Relaxed structures: Hf2ZrNbN4

One point defect at a time was put into Hf2ZrNbN4: Nb-on-Zr antisite; Nb vacancy; Nb-on-Hf antisite (site 2 of 2). The perfect cell has 32 atoms. Its lattice was held, and the atoms relaxed.

A neutral Nb-on-Zr antisite in Hf2ZrNbN4 (Pmm2), 32-atom cell, relaxed in r2SCAN:
{"group": "Fmm2", "cell": {"a": 9.028, "b": 12.75, "c": 12.811}, "sites": [["Hf", "4a", 0, 0, 0.2479], ["Hf", "4a", 0, 0, 0.7448], ["Hf", "8c", 0, 0.25, 0.7472], ["Hf", "16e", 0.2497, 0.125, 0.3763], ["N", "8b", 0.25, 0.25, 0.251], ["N", "8b", 0.25, 0.25, 0.4983], ["N", "8c", 0, 0.1246, 0.3722], ["N", "8c", 0, 0.1253, 0.8723], ["N", "8c", 0, 0.1261, 0.6305], ["N", "8c", 0, 0.1261, 0.1294], ["N", "8d", 0.2481, 0, 0.4919], ["N", "8d", 0.25, 0, 0.2556], ["Nb", "4a", 0, 0, 0.5065], ["Nb", "16e", 0.2493, 0.115, 0.1213], ["Zr", "4a", 0, 0, 0.0044], ["Zr", "8c", 0, 0.2475, 0.5044]]}

A neutral Nb-on-Zr antisite in Hf2ZrNbN4 (Pmm2), 32-atom cell, relaxed in PBEsol:
{"group": "Fmm2", "cell": {"a": 8.977, "b": 12.668, "c": 12.701}, "sites": [["Hf", "4a", 0, 0, 0.2485], ["Hf", "4a", 0, 0, 0.7459], ["Hf", "8c", 0, 0.2499, 0.7476], ["Hf", "16e", 0.2497, 0.125, 0.3761], ["N", "8b", 0.25, 0.25, 0.2496], ["N", "8b", 0.25, 0.25, 0.4996], ["N", "8c", 0, 0.1244, 0.3732], ["N", "8c", 0, 0.1251, 0.6285], ["N", "8c", 0, 0.1252, 0.8729], ["N", "8c", 0, 0.1253, 0.1283], ["N", "8d", 0.248, 0, 0.4947], ["N", "8d", 0.2499, 0, 0.2539], ["Nb", "4a", 0, 0, 0.5049], ["Nb", "16e", 0.2492, 0.1179, 0.1223], ["Zr", "4a", 0, 0, 0.0033], ["Zr", "8c", 0, 0.2482, 0.5037]]}

A neutral Nb vacancy in Hf2ZrNbN4 (Pmm2), 32-atom cell, relaxed in r2SCAN:
{"group": "Fmm2", "cell": {"a": 9.028, "b": 12.75, "c": 12.811}, "sites": [["Hf", "4a", 0, 0, 0.245], ["Hf", "4a", 0, 0, 0.7577], ["Hf", "8c", 0, 0.2496, 0.2512], ["Hf", "16e", 0.2482, 0.1227, 0.119], ["N", "8b", 0.25, 0.25, 0.004], ["N", "8b", 0.25, 0.25, 0.247], ["N", "8c", 0, 0.1244, 0.6294], ["N", "8c", 0, 0.1255, 0.3686], ["N", "8c", 0, 0.1278, 0.8697], ["N", "8c", 0, 0.1285, 0.1301], ["N", "8d", 0.2463, 0, 0.0048], ["N", "8d", 0.25, 0, 0.2476], ["Nb", "4a", 0, 0, 0.4945], ["Nb", "8c", 0, 0.2472, 0.9979], ["Zr", "16e", 0.2494, 0.1227, 0.3821]]}

A neutral Nb vacancy in Hf2ZrNbN4 (Pmm2), 32-atom cell, relaxed in PBEsol:
{"group": "Fmm2", "cell": {"a": 8.977, "b": 12.668, "c": 12.701}, "sites": [["Hf", "4a", 0, 0, 0.2452], ["Hf", "4a", 0, 0, 0.7569], ["Hf", "8c", 0, 0.2496, 0.251], ["Hf", "16e", 0.2481, 0.1229, 0.12], ["N", "8b", 0.25, 0.25, 0.0031], ["N", "8b", 0.25, 0.25, 0.2475], ["N", "8c", 0, 0.1245, 0.6276], ["N", "8c", 0, 0.125, 0.3712], ["N", "8c", 0, 0.1276, 0.872], ["N", "8c", 0, 0.1281, 0.128], ["N", "8d", 0.2485, 0, 0.0037], ["N", "8d", 0.2499, 0, 0.7481], ["Nb", "4a", 0, 0, 0.4961], ["Nb", "8c", 0, 0.2471, 0.9985], ["Zr", "16e", 0.2497, 0.1231, 0.8807]]}

A neutral Nb-on-Hf antisite (site 2 of 2) in Hf2ZrNbN4 (Pmm2), 32-atom cell, relaxed in r2SCAN:
{"group": "Fmm2", "cell": {"a": 9.028, "b": 12.75, "c": 12.811}, "sites": [["Hf", "4a", 0, 0, 0.2469], ["Hf", "8c", 0, 0.2476, 0.7465], ["Hf", "16e", 0.2491, 0.1247, 0.8753], ["N", "8b", 0.25, 0.25, 0.2514], ["N", "8b", 0.25, 0.25, 0.499], ["N", "8c", 0, 0.1251, 0.3722], ["N", "8c", 0, 0.1256, 0.1299], ["N", "8c", 0, 0.1264, 0.8728], ["N", "8c", 0, 0.1278, 0.6266], ["N", "8d", 0.2478, 0, 0.256], ["N", "8d", 0.2496, 0, 0.4922], ["Nb", "4a", 0, 0, 0.7461], ["Nb", "16e", 0.2498, 0.1145, 0.1238], ["Zr", "4a", 0, 0, 0.0032], ["Zr", "4a", 0, 0, 0.5074], ["Zr", "8c", 0, 0.2489, 0.0034]]}

A neutral Nb-on-Hf antisite (site 2 of 2) in Hf2ZrNbN4 (Pmm2), 32-atom cell, relaxed in PBEsol:
{"group": "Fmm2", "cell": {"a": 8.977, "b": 12.668, "c": 12.701}, "sites": [["Hf", "4a", 0, 0, 0.2477], ["Hf", "8c", 0, 0.2482, 0.747], ["Hf", "16e", 0.2493, 0.1248, 0.8752], ["N", "8b", 0.25, 0.25, 0.0002], ["N", "8b", 0.25, 0.25, 0.2501], ["N", "8c", 0, 0.125, 0.3726], ["N", "8c", 0, 0.1251, 0.1285], ["N", "8c", 0, 0.1256, 0.8729], ["N", "8c", 0, 0.1265, 0.6268], ["N", "8d", 0.2491, 0, 0.254], ["N", "8d", 0.2499, 0, 0.4947], ["Nb", "4a", 0, 0, 0.7467], ["Nb", "16e", 0.2496, 0.1175, 0.1242], ["Zr", "4a", 0, 0, 0.0024], ["Zr", "4a", 0, 0, 0.5057], ["Zr", "8c", 0, 0.2494, 0.0029]]}
